Relaxed structures: Mg2ZnO3

Films of Mg2ZnO3 with (10-10) faces were cut to different thicknesses. Each has the bulk's composition, and bare surfaces. Indices refer to the conventional cell of the ordered crystal (P-3m1). On the cubic axes of the simpler crystal in which Mg and Zn aren't told apart, (10-10) is of the type {211}. The in-plane lattice was held at the bulk's, and all atoms relaxed.

The (10-10) surface of Mg2ZnO3 (P-3m1), 5.1 Å film, relaxed in LDA (VASP):
12
Lattice="2.9629 0 0 0 7.2226 0 0 0 17.2733" pbc="T T F"
O 0 6.798 6.093
Zn 1.481 0.262 6.969
Mg 0 5.148 6.978
O 1.481 3.934 7.342
Mg 0 2.621 7.917
O 1.481 1.454 8.373
O 0 5.769 8.901
Mg 1.481 4.601 9.356
O 0 3.289 9.932
Mg 1.481 2.075 10.296
Zn 0 6.96 10.305
O 1.481 0.425 11.181

The (10-10) surface of Mg2ZnO3 (P-3m1), 7.7 Å film, relaxed in LDA (VASP):
18
Lattice="2.9629 0 0 0 7.2226 0 0 0 19.8372" pbc="T T F"
O 0 0.916 6.535
Mg 0 4.652 6.779
Zn 1.481 0.046 7.256
O 1.481 3.616 7.321
Mg 0 2.249 8.02
O 0 5.914 8.203
O 1.481 1.222 9.076
Mg 1.481 4.79 9.167
Zn 0 0 9.919
O 0 3.611 9.919
Mg 1.481 2.433 10.67
O 1.481 6.001 10.762
O 0 1.308 11.635
Mg 0 4.974 11.817
O 1.481 3.607 12.516
Zn 1.481 7.176 12.581
Mg 0 2.571 13.058
O 0 6.306 13.302

The (10-10) surface of Mg2ZnO3 (P-3m1), 10.3 Å film, relaxed in LDA (VASP):
24
Lattice="2.9629 0 0 0 7.2226 0 0 0 22.4012" pbc="T T F"
O 0 0.93 6.539
Mg 0 4.652 6.771
Zn 1.481 0.061 7.253
O 1.481 3.623 7.318
Mg 0 2.254 8.042
O 0 5.911 8.201
O 1.481 1.231 9.079
Mg 1.481 4.781 9.144
Zn 0 0.005 9.9
O 0 3.597 9.911
Mg 1.481 2.404 10.736
O 1.481 5.99 10.767
O 0 1.232 11.634
Mg 0 4.818 11.665
O 1.481 3.625 12.49
Zn 1.481 7.218 12.501
Mg 0 2.441 13.258
O 0 5.992 13.322
O 1.481 1.312 14.2
Mg 1.481 4.968 14.359
O 0 3.6 15.083
Zn 0 7.162 15.148
Mg 1.481 2.57 15.63
O 1.481 6.293 15.863
